Relaxed structures: LiNbO3

In LiNbO3, a fraction x of the Nb atoms was replaced by Ta. Every composition used one cell of 10 atoms with 2 of these sites, and the atoms and the lattice relaxed.

Li2TaNbO6 (R3), relaxed in PBEsol (VASP):
{"group": "R3", "cell": {"a": 5.201, "c": 14.185}, "sites": [["Li", "3a", 0, 0, 0.3598], ["Li", "3a", 0, 0, 0.6447], ["Nb", "3a", 0, 0, 0.8536], ["O", "9b", 0.0175, 0.6383, 0.4214], ["O", "9b", 0.0461, 0.3502, 0.9104], ["Ta", "3a", 0, 0, 0.1465]]}

LiTaO3 (R-3), relaxed in PBEsol (VASP):
{"group": "R-3", "cell": {"a": 5.209, "c": 14.213}, "sites": [["Li", "6c", 0, 0, 0.3585], ["O", "18f", 0.0172, 0.6377, 0.4222], ["Ta", "6c", 0, 0, 0.1485]]}
